Trigonal ZrMo3Se2Te6 from first principles

This crystal was modelled from HfMo3Se2Te6 (P3m1; itself made from Mo2SeTe3 by substitution) by replacing Hf by Zr.

Method
We optimised the atoms and lattice with plane-wave r2SCAN+rVV10 in VASP, keeping the symmetry. We then ran the hybrid HSE06 (VASP) and revTPSS (VASP) on the result. For comparison we relaxed it with rev-vdW-DF2 (VASP).

Computing times, on virtual CPUs of a shared AMD EPYC server
Method | k-points | One run
r2SCAN+rVV10 (VASP) | 11×11×1 | 4.4 min on 8 CPUs
rev-vdW-DF2 (VASP) | 11×11×1 | 91 s on 12 CPUs
revTPSS (VASP) | 11×11×1 | 30 min on 2 CPUs
HSE06 (VASP) | 10×10×1 | 20 min on 16 CPUs
One run is the wall time to compute the 12-atom cell from scratch, at fixed geometry with those k-points, plus any analysis of its bands, orbitals and charges, which differs between methods. HSE06 (VASP) takes its exact exchange from every second k-point along each axis.

HSE06 tends to make a metal's bands too wide and its moments too large, so a GGA is often nearer to measurement. The density of states is a broadened average over interpolated bands, and can be 20% or more from the value at the Fermi level itself.

Structure
The crystal is trigonal (P3m1). Its primitive cell in extended XYZ format, in Å:
12
Lattice="3.5781 0 0 -1.789 3.0987 0 0 0 27.7821" pbc="T T T"
Se 0 2.066 1.759
Se 0 2.066 15.511
Mo 0 2.066 10.395
Mo 0 0 3.314
Mo 0 2.066 24.488
Te 0 0 12.183
Te 0 0 8.613
Te 0 2.066 5.116
Te 0 0 26.269
Te 0 0 22.7
Te 0 2.066 19.184
Zr 0 0 17.16

Properties
Formation energy (eV/atom): r2SCAN+rVV10 gives −0.534, rev-vdW-DF2 gives −0.464
Volume per atom (Å³): r2SCAN+rVV10 gives 25.67, rev-vdW-DF2 gives 25.14
Density of states within 0.4 eV of E_F (states/eV per atom): r2SCAN+rVV10 gives 0.23, HSE06 gives 0.14, rev-vdW-DF2 gives 0.32, revTPSS gives 0.29

It has no band gap in r2SCAN+rVV10, and the states at the Fermi level are mainly Zr d, Mo d and Te p. It has none in HSE06 either.